Ag5AuSn2 (Amm2)

This crystal was derived from Cu5AuSn2 (Amm2; itself made from Cu3Sn by substitution) by replacing Cu by Ag.

Method
The geometry is from PBEsol (VASP, 500 eV cutoff) under symmetry constraints. Values from the machine-learned potential PET-OMat-S follow a separate relaxation.

Computing times, on virtual CPUs of a shared server
Method | k-points | One run
PBEsol (VASP) | 9×8×8 | 2.8 min on 4 CPUs
r2SCAN (VASP) | 9×8×8 | 7.2 min on 8 CPUs
PET-OMat-S | n/a | under 1 s on 1 CPU
One run is the wall time to compute the 8-atom cell from scratch, at fixed geometry with those k-points, plus any analysis of its bands, orbitals and charges, which differs between methods.

The density of states is a broadened average over interpolated bands, and can be 20% or more from the value at the Fermi level itself.

Structure
data_Ag5AuSn2
_symmetry_space_group_name_H-M 'Amm2'
_symmetry_Int_Tables_number 38
_cell_length_a 4.737
_cell_length_b 5.936
_cell_length_c 10.359
_cell_angle_alpha 90
_cell_angle_beta 90
_cell_angle_gamma 90
loop_
_atom_site_label
_atom_site_fract_x
_atom_site_fract_y
_atom_site_fract_z
Ag1 0 0.2571 0.42
Ag2 0.5 0 0.8346
Ag3 0.5 0.2464 0.0796
Sn1 0.5 0 0.3313
Sn2 0 0 0.6681
Au1 0 0 0.1667

Stability
At 0 K, PET-OMat-S finds no imaginary vibration in a supercell of 64 atoms.

Properties
Property | PBEsol | PET-OMat-S
Formation energy (eV/atom) | −0.063 | −0.043
Volume per atom (Å³) | 18.21 | 19.46
Bulk modulus (GPa) | n/a | 79
Density of states at E_F (states/eV per atom) | 0.27 | n/a

It has no band gap in PBEsol.